Relaxed structures: BaO

In BaO, a fraction x of the Ba atoms was replaced by Sr. Every composition used one cell of 16 atoms with 8 of these sites, and the atoms and the lattice relaxed.

BaO (P63/mmc), relaxed in PBEsol+D3(BJ) (SIESTA):
{"group": "P6_3/mmc", "cell": {"a": 3.725, "c": 6.505}, "sites": [["Ba", "2c", "1/3", "2/3", 0.25], ["O", "2a", 0, 0, 0]]}

Ba7SrO8 (P-6m2), relaxed in PBEsol (VASP):
{"group": "P-6m2", "cell": {"a": 7.443, "c": 6.492}, "sites": [["Ba", "1b", 0, 0, 0.5], ["Ba", "3j", 0.1675, 0.3351, 0], ["Ba", "3k", 0.5012, 0.0024, 0.5], ["O", "2h", "1/3", "2/3", 0.2498], ["O", "6n", 0.3403, 0.1702, 0.2463], ["Sr", "1e", "2/3", "1/3", 0]]}

Ba7SrO8 (P-6m2), relaxed in PBEsol+D3(BJ) (SIESTA):
{"group": "P-6m2", "cell": {"a": 7.396, "c": 6.456}, "sites": [["Ba", "1a", 0, 0, 0], ["Ba", "3j", 0.5012, 0.0024, 0], ["Ba", "3k", 0.1675, 0.335, 0.5], ["O", "2h", "1/3", "2/3", 0.2499], ["O", "6n", 0.3408, 0.1704, 0.2541], ["Sr", "1f", "2/3", "1/3", 0.5]]}

BaSrO2 (Pmma), relaxed in r2SCAN (VASP):
{"group": "Pmma", "cell": {"a": 6.436, "b": 3.682, "c": 6.373}, "sites": [["Ba", "2e", 0.25, 0, 0.6669], ["O", "2a", 0, 0, 0], ["O", "2d", 0, 0.5, 0.5], ["Sr", "2f", 0.25, 0.5, 0.1658]]}

BaSrO2 (Pmma), relaxed in PBEsol (VASP):
{"group": "Pmma", "cell": {"a": 6.37, "b": 3.648, "c": 6.319}, "sites": [["Ba", "2e", 0.25, 0, 0.667], ["O", "2a", 0, 0, 0], ["O", "2d", 0, 0.5, 0.5], ["Sr", "2f", 0.25, 0.5, 0.1657]]}

BaSr3O4 (P63/mmc), relaxed in r2SCAN (VASP):
{"group": "P6_3/mmc", "cell": {"a": 7.241, "c": 6.333}, "sites": [["Ba", "2c", "1/3", "2/3", 0.25], ["O", "2a", 0, 0, 0], ["O", "6g", 0, 0.5, 0], ["Sr", "6h", 0.1663, 0.3327, 0.75]]}

BaSr3O4 (P63/mmc), relaxed in PBEsol (VASP):
{"group": "P6_3/mmc", "cell": {"a": 7.184, "c": 6.275}, "sites": [["Ba", "2d", "1/3", "2/3", 0.75], ["O", "2a", 0, 0, 0], ["O", "6g", 0, 0.5, 0], ["Sr", "6h", 0.1663, 0.3326, 0.25]]}

SrO (P63/mmc), relaxed in PBEsol+D3(BJ) (SIESTA):
{"group": "P6_3/mmc", "cell": {"a": 3.494, "c": 6.105}, "sites": [["O", "2a", 0, 0, 0], ["Sr", "2c", "1/3", "2/3", 0.25]]}
